Relaxed structures: In3Ga3P2As4

In In3Ga3P2As4, one P atom in 4 (next to 1 Ga and 3 In) was replaced by Si or S. All runs used one cell of 24 atoms, in which the atoms and the lattice relaxed.

Si substituting for P (next to 1 Ga and 3 In) in In3Ga3P2As4 (Pm), 1 in 4, relaxed in PBEsol (VASP):
24
Lattice="0 -8.2168 0 7.0625 -4.1084 -0.0099 -0.0139 4.1084 10.1557" pbc="T T T"
As 3.623 -10.271 0.002
In 0.054 -4.105 2.44
In 0.054 -0.004 2.44
In 3.484 -6.163 2.591
In 3.506 -2.054 2.633
Si 1.097 -6.163 3.489
P 1.122 -2.054 3.452
As 4.759 -8.205 3.569
As 4.759 -4.12 3.569
Ga 1.147 -2.054 5.834
Ga 1.139 -6.163 5.855
Ga 4.723 -8.215 6.009
Ga 4.723 -4.11 6.009
As 2.32 -4.105 6.628
As 2.32 -0.004 6.628
As 5.899 -6.163 6.811
As 5.89 -2.054 6.809
In 2.296 -4.1 9.244
In 2.296 -0.009 9.244
Ga 5.919 -6.163 9.297
Ga 5.916 -2.054 9.262
P 6.941 -4.093 10.048
P 6.941 -0.015 10.048
As 3.629 -2.054 10.148

S substituting for P (next to 1 Ga and 3 In) in In3Ga3P2As4 (Pm), 1 in 4, relaxed in PBEsol (VASP):
24
Lattice="0 -8.2326 0 7.1556 -4.1163 -0.0159 -0.0226 4.1163 10.0903" pbc="T T T"
In 7.122 -8.173 2.435
In 7.122 -4.176 2.435
In 3.608 -6.174 2.551
In 3.542 -2.058 2.553
S 1.155 -6.174 3.428
P 1.174 -2.058 3.433
As 4.785 -8.254 3.563
As 4.785 -4.095 3.563
Ga 1.143 -2.058 5.814
Ga 1.15 -6.174 5.886
Ga 4.785 -8.226 6.013
Ga 4.785 -4.123 6.013
As 2.354 -4.108 6.539
As 2.354 -0.008 6.539
As 5.984 -6.174 6.757
As 5.969 -2.058 6.759
Ga 6.003 -6.174 9.239
In 2.305 -4.124 9.166
Ga 6.003 -2.058 9.247
In 2.305 0.008 9.166
As 3.664 -6.174 10.033
P 7.048 -4.122 9.986
As 3.65 -2.058 10.027
P 7.048 0.006 9.986
